Magnetic moments of AgCoTiO4 (Pnma)

The starting structure is that of AgCuVO4 (Pnma), with Cu replaced by Co, and V replaced by Ti.

Method
VASP relaxed the atoms and the lattice in PBE+U, with PBE PAW potentials (O, Ti_pv, Co, Ag), a 520 eV cutoff, Gaussian smearing of 0.05 eV, U = 3.32 eV on Co d and 3×4×4 k-points along the computed cell's own vectors. r2SCAN was run once at that geometry, with no U, from the same starting spins. The spins are collinear and spin–orbit coupling is left out, so no moment has an orbital part. An atom's moment is the part within a sphere round it, so the atoms' moments needn't add up to the cell's. In a test, such moments on V to Ni lay typically 0.2 to 0.4 μB from measured ordered moments. In a test, a search of spin orders like the one below ended with antiparallel spins for three in four known antiferromagnets, and with parallel ones for seven in eight ferromagnets.

Computing times, on virtual CPUs of a shared Intel Xeon server
Method | k-points | Work | Runs | Total CPU time
PBE+U (VASP) | 3×4×4 | 1 cell of 28 atoms, relaxed | 13 | 15 h
r2SCAN (VASP) | 3×4×4 | 1 cell of 28 atoms, fixed geometry | 1 | 94 min
A total includes any relaxation, mostly from another method's geometry, and further runs for band edges, spin states, other properties or references, whose cells and meshes can differ.

The PBE+U formation energy is against the pure elements, each relaxed by the same method but with no U on Co. It includes the fitted corrections of Wang et al. (2021) that the Materials Project uses: −0.687 eV for each O and −1.638 eV for each Co. In a test on known compounds, such values lay typically 0.05 eV per atom from measured enthalpies, and over 0.18 in one case of ten. It doesn't show whether the crystal is stable against other compounds.

Structure
The crystal is orthorhombic (Pnma). Its 28-atom cell in JSON:
{"lattice_angstrom": [[9.6237, 0.0, 0.0], [0.0, 6.6206, 0.0], [0.0, 0.0, 5.3458]], "species": ["O", "O", "O", "O", "O", "O", "O", "O", "O", "O", "O", "O", "O", "O", "O", "O", "Ti", "Ti", "Ti", "Ti", "Co", "Co", "Co", "Co", "Ag", "Ag", "Ag", "Ag"], "fractional": [[0.8686, 0.75, 0.9189], [0.6314, 0.25, 0.4189], [0.1314, 0.25, 0.0811], [0.3686, 0.75, 0.5811], [0.8883, 0.25, 0.8028], [0.6117, 0.75, 0.3028], [0.1117, 0.75, 0.1972], [0.3883, 0.25, 0.6972], [0.6051, 0.5416, 0.7886], [0.8949, 0.4584, 0.2886], [0.3949, 0.0416, 0.2114], [0.1051, 0.9584, 0.7114], [0.3949, 0.4584, 0.2114], [0.1051, 0.5416, 0.7114], [0.6051, 0.9584, 0.7886], [0.8949, 0.0416, 0.2886], [0.6755, 0.75, 0.9741], [0.8245, 0.25, 0.4741], [0.3245, 0.25, 0.0259], [0.1755, 0.75, 0.5259], [0.5, 0.0, 0.5], [0.0, 0.0, 0.0], [0.5, 0.5, 0.5], [0.0, 0.5, 0.0], [0.8397, 0.75, 0.4938], [0.6603, 0.25, 0.9938], [0.1603, 0.25, 0.5062], [0.3397, 0.75, 0.0062]]}

Spin moments in μB, in the same order of atoms:
PBE+U: −0.12 0.12 −0.12 0.12 −0.11 0.11 −0.11 0.11 0.16 −0.16 0.16 −0.16 0.16 −0.16 0.16 −0.16 0.07 −0.07 0.07 −0.07 3.06 −3.06 3.06 −3.06 −0.06 0.06 −0.06 0.06
r2SCAN: −0.13 0.13 −0.13 0.13 −0.12 0.12 −0.12 0.12 0.19 −0.19 0.19 −0.19 0.19 −0.19 0.19 −0.19 0.06 −0.06 0.06 −0.06 3.01 −3.01 3.01 −3.01 −0.07 0.07 −0.07 0.07

Results
Net spin moment of the 28-atom cell: PBE+U gives 0.00 μB, r2SCAN gives 0.00 μB
Formation energy: PBE+U gives −1.899 eV/atom
Volume: PBE+U gives 12.16 Å³ per atom

In PBE+U the state given has antiparallel spins that cancel, and a gap at the computed k-points. Its spins started with sizes of 4 μB on Co. The crystal was first relaxed from a start with parallel spins, and two other patterns of signs were then tried at that geometry. The lower lay 6 meV per atom of Co below the first state, so it was relaxed in its turn and is the one given. The first had parallel spins, with a net moment of 16.00 μB for this cell. So small a difference leaves the true order open. The same was done from low starting moments on Co, which ended 7 meV per atom higher, with up to 2.3 μB on Co. The relaxation kept the symmetry of the atoms and their starting spins. Any distortions of under 0.02 Å were then averaged out.